Relaxed structures: In2GaSb3

A uniaxial stress strained In2GaSb3 along [100]. Positive strain is tensile. Indices refer to the conventional cell of the ordered crystal (Imm2). On the cubic axes of the simpler crystal in which Ga and In aren't told apart, [100] is of the type <110>. The atoms and the rest of the lattice relaxed, so that the only stress is the imposed one.

In2GaSb3 (Imm2), relaxed in PBEsol (our DFT code):
{"group": "Imm2", "cell": {"a": 4.521, "b": 13.541, "c": 6.374}, "sites": [["Ga", "2b", 0, 0.5, 0], ["In", "4d", 0, 0.1645, 0.9998], ["Sb", "2a", 0, 0, 0.728], ["Sb", "4d", 0, 0.34, 0.7612]]}

In2GaSb3 (Imm2), relaxed in AM05 (VASP):
{"group": "Imm2", "cell": {"a": 4.535, "b": 13.583, "c": 6.397}, "sites": [["Ga", "2a", 0, 0, 0.9998], ["In", "4d", 0, 0.3354, 0.9998], ["Sb", "2b", 0, 0.5, 0.7284], ["Sb", "4d", 0, 0.1601, 0.7611]]}

In2GaSb3 (Imm2), relaxed in vdW-DF-cx (SIESTA):
{"group": "Imm2", "cell": {"a": 4.566, "b": 13.679, "c": 6.438}, "sites": [["Ga", "2a", 0, 0, 0.9998], ["In", "4d", 0, 0.3354, 0.0003], ["Sb", "2b", 0, 0.5, 0.2709], ["Sb", "4d", 0, 0.1602, 0.2393]]}

In2GaSb3 (Imm2), +1.2% uniaxial strain along [100], relaxed in PBEsol (our DFT code):
{"group": "Imm2", "cell": {"a": 4.576, "b": 13.534, "c": 6.331}, "sites": [["Ga", "2b", 0, 0.5, 0.0008], ["In", "4d", 0, 0.1645, 0.001], ["Sb", "2a", 0, 0, 0.7269], ["Sb", "4d", 0, 0.34, 0.76]]}

In2GaSb3 (Imm2), +1.2% uniaxial strain along [100], relaxed in AM05 (VASP):
{"group": "Imm2", "cell": {"a": 4.589, "b": 13.578, "c": 6.356}, "sites": [["Ga", "2a", 0, 0, 0.0006], ["In", "4d", 0, 0.3355, 0.0011], ["Sb", "2b", 0, 0.5, 0.7274], ["Sb", "4d", 0, 0.1601, 0.76]]}

In2GaSb3 (Imm2), +2.4% uniaxial strain along [100], relaxed in PBEsol (our DFT code):
{"group": "Imm2", "cell": {"a": 4.63, "b": 13.535, "c": 6.29}, "sites": [["Ga", "2b", 0, 0.5, 0.0014], ["In", "4d", 0, 0.1644, 0.0021], ["Sb", "2a", 0, 0, 0.7258], ["Sb", "4d", 0, 0.3399, 0.7592]]}

In2GaSb3 (Imm2), +2.4% uniaxial strain along [100], relaxed in AM05 (VASP):
{"group": "Imm2", "cell": {"a": 4.643, "b": 13.578, "c": 6.316}, "sites": [["Ga", "2a", 0, 0, 0.9989], ["In", "4d", 0, 0.3356, 0.9979], ["Sb", "2b", 0, 0.5, 0.2736], ["Sb", "4d", 0, 0.1602, 0.2409]]}

In2GaSb3 (Imm2), +3.6% uniaxial strain along [100], relaxed in PBEsol (our DFT code):
{"group": "Imm2", "cell": {"a": 4.684, "b": 13.533, "c": 6.248}, "sites": [["Ga", "2a", 0, 0, 0.002], ["In", "4d", 0, 0.3357, 0.0033], ["Sb", "2b", 0, 0.5, 0.7247], ["Sb", "4d", 0, 0.1602, 0.7583]]}

In2GaSb3 (Imm2), +3.6% uniaxial strain along [100], relaxed in AM05 (VASP):
{"group": "Imm2", "cell": {"a": 4.698, "b": 13.576, "c": 6.277}, "sites": [["Ga", "2a", 0, 0, 0.9983], ["In", "4d", 0, 0.3356, 0.9968], ["Sb", "2b", 0, 0.5, 0.2746], ["Sb", "4d", 0, 0.1603, 0.2417]]}

In2GaSb3 (Imm2), +3.6% uniaxial strain along [100], relaxed in r2SCAN (our DFT code):
{"group": "Imm2", "cell": {"a": 4.704, "b": 13.598, "c": 6.295}, "sites": [["Ga", "2a", 0, 0, 0.0013], ["In", "4d", 0, 0.3357, 0.0032], ["Sb", "2b", 0, 0.5, 0.725], ["Sb", "4d", 0, 0.1601, 0.7587]]}

In2GaSb3 (Imm2), +3.6% uniaxial strain along [100], relaxed in vdW-DF-cx (SIESTA):
{"group": "Imm2", "cell": {"a": 4.731, "b": 13.668, "c": 6.31}, "sites": [["Ga", "2a", 0, 0, 0.9976], ["In", "4d", 0, 0.3356, 0.9968], ["Sb", "2b", 0, 0.5, 0.2743], ["Sb", "4d", 0, 0.1604, 0.2423]]}

In2GaSb3 (Imm2), +3.6% uniaxial strain along [100], other dimensions held, relaxed in PBEsol (our DFT code):
{"group": "Imm2", "cell": {"a": 4.684, "b": 13.544, "c": 6.371}, "sites": [["Ga", "2a", 0, 0, 0.0015], ["In", "4d", 0, 0.3358, 0.0033], ["Sb", "2b", 0, 0.5, 0.7253], ["Sb", "4d", 0, 0.1603, 0.7583]]}

In2GaSb3 (Imm2), +3.6% uniaxial strain along [100], other dimensions held, relaxed in AM05 (VASP):
{"group": "Imm2", "cell": {"a": 4.698, "b": 13.583, "c": 6.397}, "sites": [["Ga", "2a", 0, 0, 0.0012], ["In", "4d", 0, 0.3358, 0.0032], ["Sb", "2b", 0, 0.5, 0.7259], ["Sb", "4d", 0, 0.1603, 0.7582]]}
